RbYHf2O6 (P4/mmm)

This crystal was modelled from KYHf2O6 (P4/mmm; itself made from SrTiO3 by substitution) by replacing K by Rb.

Method
Structure relaxed by PBE in the program VASP. Also run on that structure: the hybrid HSE06@PBE (GPAW) and r2SCAN (VASP). Relaxed separately: the machine-learned potential MACE-MPA-0.

Computing times, on virtual CPUs of a shared server
Method | k-points | One run
PBE (VASP) | 6×6×3 | not given
r2SCAN (VASP) | 6×6×3 | not given
HSE06@PBE (GPAW) | 3×3×2 | 1.9 min on 2 CPUs
MACE-MPA-0 | n/a | under 1 s on 1 CPU
One run is the wall time to compute the 10-atom cell from scratch, at fixed geometry with those k-points, plus any analysis of its bands, orbitals and charges, which differs between methods.

A machine-learned potential finds that this structure, once disturbed, distorts and gains at least 82 meV per atom. The HSE06@PBE k-mesh misses a band edge, which was reached by a step of 0.23 eV along the PBE bands.

Structure
The crystal is tetragonal, P4/mmm (No. 123), with a = 4.099 Å, c = 8.239 Å. Its sites are O 4i (0, 1/2, 0.208), 1c (1/2, 1/2, 0), 1d (1/2, 1/2, 1/2); Rb 1b (0, 0, 1/2); Y 1a (0, 0, 0); Hf 2h (1/2, 1/2, 0.247).

Properties
Band gap (eV): PBE gives 3.02, HSE06@PBE gives 4.83, r2SCAN gives 3.55
Formation energy (eV/atom): PBE gives −3.172, MACE-MPA-0 gives −3.305
Volume per atom (Å³): PBE gives 13.84, MACE-MPA-0 gives 13.86
Bulk modulus (GPa): MACE-MPA-0 gives 166
Harmonic-mean electron mass (m_e): PBE gives 0.527

In PBE the gap is indirect; the valence edge is mainly O p; the conduction edge is mainly Hf d and Y d.

Stability
At 0 K, MACE-MPA-0 finds it unstable, with imaginary vibration at the zone centre (down to 156i cm⁻¹).